Relaxed structures: LuRh2

In LuRh2, one Rh atom in 16 was replaced by Ni, Ru or Pt. All runs used one cell of 24 atoms, in which the atoms and the lattice relaxed.

LuRh2 (Fd-3m), relaxed in r2SCAN+rVV10:
{"group": "Fd-3m", "origin": 2, "cell": {"a": 7.386}, "sites": [["Lu", "8a", 0.125, 0.125, 0.125], ["Rh", "16d", 0, 0, 0.5]]}

Ni substituting for Rh in LuRh2 (Fd-3m), 1 in 16, relaxed in r2SCAN:
{"group": "R-3m", "cell": {"a": 10.506, "c": 12.669}, "sites": [["Lu", "6c", 0, 0, 0.1263], ["Lu", "18h", 0.0006, 0.5003, 0.1254], ["Ni", "3b", 0, 0, 0.5], ["Rh", "9d", 0, 0.5, 0.5], ["Rh", "18f", 0, 0.2497, 0], ["Rh", "18h", 0.083, 0.1661, 0.6624]]}

Ni substituting for Rh in LuRh2 (Fd-3m), 1 in 16, relaxed in PBEsol:
{"group": "R-3m", "cell": {"a": 10.441, "c": 12.601}, "sites": [["Lu", "6c", 0, 0, 0.1262], ["Lu", "18h", 0.0005, 0.5002, 0.1253], ["Ni", "3b", 0, 0, 0.5], ["Rh", "9d", 0, 0.5, 0.5], ["Rh", "18f", 0, 0.2497, 0], ["Rh", "18h", 0.083, 0.166, 0.6627]]}

Ni substituting for Rh in LuRh2 (Fd-3m), 1 in 16, relaxed in r2SCAN+rVV10:
{"group": "R-3m", "cell": {"a": 10.465, "c": 12.621}, "sites": [["Lu", "6c", 0, 0, 0.1264], ["Lu", "18h", 0.0006, 0.5003, 0.1253], ["Ni", "3b", 0, 0, 0.5], ["Rh", "9d", 0, 0.5, 0.5], ["Rh", "18f", 0, 0.2497, 0], ["Rh", "18h", 0.083, 0.1661, 0.6624]]}

Ru substituting for Rh in LuRh2 (Fd-3m), 1 in 16, relaxed in r2SCAN:
{"group": "R-3m", "cell": {"a": 10.495, "c": 12.827}, "sites": [["Lu", "6c", 0, 0, 0.1254], ["Lu", "18h", 0.0007, 0.5004, 0.8746], ["Rh", "9d", 0, 0.5, 0.5], ["Rh", "18f", 0, 0.25, 0], ["Rh", "18h", 0.0835, 0.167, 0.6646], ["Ru", "3b", 0, 0, 0.5]]}

Ru substituting for Rh in LuRh2 (Fd-3m), 1 in 16, relaxed in PBEsol:
{"group": "R-3m", "cell": {"a": 10.432, "c": 12.751}, "sites": [["Lu", "6c", 0, 0, 0.1253], ["Lu", "18h", 0.0008, 0.5004, 0.8747], ["Rh", "9d", 0, 0.5, 0.5], ["Rh", "18f", 0, 0.2501, 0], ["Rh", "18h", 0.0835, 0.167, 0.6648], ["Ru", "3b", 0, 0, 0.5]]}

Ru substituting for Rh in LuRh2 (Fd-3m), 1 in 16, relaxed in r2SCAN+rVV10:
{"group": "R-3m", "cell": {"a": 10.455, "c": 12.779}, "sites": [["Lu", "6c", 0, 0, 0.1253], ["Lu", "18h", 0.0008, 0.5004, 0.8747], ["Rh", "9d", 0, 0.5, 0.5], ["Rh", "18f", 0, 0.25, 0], ["Rh", "18h", 0.0835, 0.167, 0.6647], ["Ru", "3b", 0, 0, 0.5]]}

Pt substituting for Rh in LuRh2 (Fd-3m), 1 in 16, relaxed in r2SCAN:
{"group": "R-3m", "cell": {"a": 10.494, "c": 12.872}, "sites": [["Lu", "6c", 0, 0, 0.3755], ["Lu", "18h", 0.0004, 0.5002, 0.3751], ["Pt", "3a", 0, 0, 0], ["Rh", "9e", 0, 0.5, 0], ["Rh", "18g", 0, 0.2499, 0.5], ["Rh", "18h", 0.0835, 0.167, 0.1686]]}

Pt substituting for Rh in LuRh2 (Fd-3m), 1 in 16, relaxed in PBEsol:
{"group": "R-3m", "cell": {"a": 10.433, "c": 12.794}, "sites": [["Lu", "6c", 0, 0, 0.3754], ["Lu", "18h", 0.0004, 0.5002, 0.3751], ["Pt", "3a", 0, 0, 0], ["Rh", "9e", 0, 0.5, 0], ["Rh", "18g", 0, 0.2498, 0.5], ["Rh", "18h", 0.0835, 0.167, 0.1685]]}

Pt substituting for Rh in LuRh2 (Fd-3m), 1 in 16, relaxed in r2SCAN+rVV10:
{"group": "R-3m", "cell": {"a": 10.454, "c": 12.823}, "sites": [["Lu", "6c", 0, 0, 0.3754], ["Lu", "18h", 0.0004, 0.5002, 0.3751], ["Pt", "3a", 0, 0, 0], ["Rh", "9e", 0, 0.5, 0], ["Rh", "18g", 0, 0.2499, 0.5], ["Rh", "18h", 0.0835, 0.167, 0.1685]]}
